Relaxed structures: AuAg7InSn

In AuAg7InSn, every Sn atom was replaced by Ga, Sb, Pb or Bi. Each began in the structure of AuAg7InSn, and the atoms and the lattice relaxed within its symmetry.

AuAg7InSn (Pm), relaxed in PBEsol (VASP):
{"group": "Pm", "cell": {"a": 5.077, "b": 3.076, "c": 11.719, "beta": 97.05}, "sites": [["Ag", "1a", 0.2022, 0, 0.5965], ["Ag", "1a", 0.3941, 0, 0.2096], ["Ag", "1a", 0.603, 0, 0.79], ["Ag", "1a", 0.7983, 0, 0.4038], ["Ag", "1b", 0.2992, 0.5, 0.4037], ["Ag", "1b", 0.7023, 0.5, 0.5964], ["Ag", "1b", 0.8942, 0.5, 0.2113], ["Au", "1b", 0.1084, 0.5, 0.7906], ["In", "1b", 0.5001, 0.5, 0.0023], ["Sn", "1a", 0.9982, 0, 0.9959]]}

AuAg7InSn (Pm), relaxed in LAK (VASP):
{"group": "Pm", "cell": {"a": 5.218, "b": 3.273, "c": 12.386, "beta": 96.27}, "sites": [["Ag", "1a", 0.2057, 0, 0.5982], ["Ag", "1a", 0.3823, 0, 0.2134], ["Ag", "1a", 0.6134, 0, 0.786], ["Ag", "1a", 0.7971, 0, 0.4039], ["Ag", "1b", 0.2953, 0.5, 0.4051], ["Ag", "1b", 0.7078, 0.5, 0.5954], ["Ag", "1b", 0.8841, 0.5, 0.213], ["Au", "1b", 0.1232, 0.5, 0.7908], ["In", "1b", 0.4968, 0.5, 0.0062], ["Sn", "1a", 0.9943, 0, 0.9881]]}

AuAg7InSn (Pm), relaxed in vdW-DF-C09 (SIESTA):
{"group": "Pm", "cell": {"a": 5.013, "b": 3.103, "c": 11.794, "beta": 96.01}, "sites": [["Ag", "1a", 0.2051, 0, 0.5958], ["Ag", "1a", 0.389, 0, 0.2118], ["Ag", "1a", 0.6084, 0, 0.788], ["Ag", "1a", 0.7965, 0, 0.4039], ["Ag", "1b", 0.2968, 0.5, 0.4041], ["Ag", "1b", 0.7053, 0.5, 0.5957], ["Ag", "1b", 0.8893, 0.5, 0.2126], ["Au", "1b", 0.1139, 0.5, 0.789], ["In", "1b", 0.4989, 0.5, 0.0035], ["Sn", "1a", 0.9969, 0, 0.9954]]}

AuAg7InGa (Pm), relaxed in vdW-DF-C09 (SIESTA):
{"group": "Pm", "cell": {"a": 5.091, "b": 2.898, "c": 11.865, "beta": 97.71}, "sites": [["Ag", "1a", 0.1939, 0, 0.5995], ["Ag", "1a", 0.4099, 0, 0.207], ["Ag", "1a", 0.5877, 0, 0.7928], ["Ag", "1a", 0.805, 0, 0.4], ["Ag", "1b", 0.3029, 0.5, 0.403], ["Ag", "1b", 0.6966, 0.5, 0.5966], ["Ag", "1b", 0.915, 0.5, 0.2026], ["Au", "1b", 0.0862, 0.5, 0.7993], ["Ga", "1a", 0.0005, 0, 0.9978], ["In", "1b", 0.5022, 0.5, 0.0013]]}

AuAg7InPb (Pm), relaxed in vdW-DF-C09 (SIESTA):
{"group": "Pm", "cell": {"a": 5.049, "b": 3.134, "c": 11.843, "beta": 95.55}, "sites": [["Ag", "1a", 0.2051, 0, 0.5934], ["Ag", "1a", 0.4037, 0, 0.2133], ["Ag", "1a", 0.6014, 0, 0.7854], ["Ag", "1a", 0.8006, 0, 0.4068], ["Ag", "1b", 0.3041, 0.5, 0.404], ["Ag", "1b", 0.7029, 0.5, 0.5956], ["Ag", "1b", 0.8971, 0.5, 0.2189], ["Au", "1b", 0.1075, 0.5, 0.7838], ["In", "1b", 0.4886, 0.5, 0.9982], ["Pb", "1a", 0.9889, 0, 0.0006]]}

AuAg7InBi (Pm), relaxed in LAK (VASP):
{"group": "Pm", "cell": {"a": 4.309, "b": 4.222, "c": 12.362, "beta": 99.27}, "sites": [["Ag", "1a", 0.2073, 0, 0.4129], ["Ag", "1a", 0.3704, 0, 0.7622], ["Ag", "1a", 0.6243, 0, 0.2385], ["Ag", "1a", 0.7911, 0, 0.5885], ["Ag", "1b", 0.2912, 0.5, 0.5894], ["Ag", "1b", 0.7095, 0.5, 0.4158], ["Ag", "1b", 0.8726, 0.5, 0.7623], ["Au", "1b", 0.1266, 0.5, 0.2429], ["Bi", "1a", 0.0278, 0, 0.0398], ["In", "1b", 0.4793, 0.5, 0.9477]]}

AuAg7InBi (Pm), relaxed in vdW-DF-C09 (SIESTA):
{"group": "Pm", "cell": {"a": 4.143, "b": 3.908, "c": 12.12, "beta": 99.68}, "sites": [["Ag", "1a", 0.208, 0, 0.4152], ["Ag", "1a", 0.379, 0, 0.7581], ["Ag", "1a", 0.6204, 0, 0.241], ["Ag", "1a", 0.7941, 0, 0.5879], ["Ag", "1b", 0.2939, 0.5, 0.5873], ["Ag", "1b", 0.7081, 0.5, 0.4158], ["Ag", "1b", 0.8809, 0.5, 0.7617], ["Au", "1b", 0.1223, 0.5, 0.2434], ["Bi", "1a", 0.0239, 0, 0.0517], ["In", "1b", 0.4694, 0.5, 0.9378]]}

AuAg7InGa (Pm), held on the lattice of AuAg7InSn, relaxed in PBEsol (VASP):
{"group": "Pm", "cell": {"a": 5.077, "b": 3.076, "c": 11.719, "beta": 97.05}, "sites": [["Ag", "1a", 0.1978, 0, 0.6011], ["Ag", "1a", 0.3929, 0, 0.2047], ["Ag", "1a", 0.6024, 0, 0.7941], ["Ag", "1a", 0.8001, 0, 0.4], ["Ag", "1b", 0.2977, 0.5, 0.4033], ["Ag", "1b", 0.7023, 0.5, 0.5974], ["Ag", "1b", 0.9028, 0.5, 0.2019], ["Au", "1b", 0.0987, 0.5, 0.8018], ["Ga", "1a", 0.0018, 0, 0.9943], ["In", "1b", 0.5035, 0.5, 0.0014]]}

AuAg7InGa (Pm), held on the lattice of AuAg7InSn, relaxed in vdW-DF-C09 (SIESTA):
{"group": "Pm", "cell": {"a": 5.012, "b": 3.105, "c": 11.791, "beta": 95.97}, "sites": [["Ag", "1a", 0.2001, 0, 0.6001], ["Ag", "1a", 0.3883, 0, 0.2077], ["Ag", "1a", 0.6066, 0, 0.792], ["Ag", "1a", 0.7981, 0, 0.4005], ["Ag", "1b", 0.2957, 0.5, 0.4039], ["Ag", "1b", 0.7039, 0.5, 0.5966], ["Ag", "1b", 0.8963, 0.5, 0.2044], ["Au", "1b", 0.1055, 0.5, 0.7986], ["Ga", "1a", 0.0018, 0, 0.9938], ["In", "1b", 0.5035, 0.5, 0.0022]]}
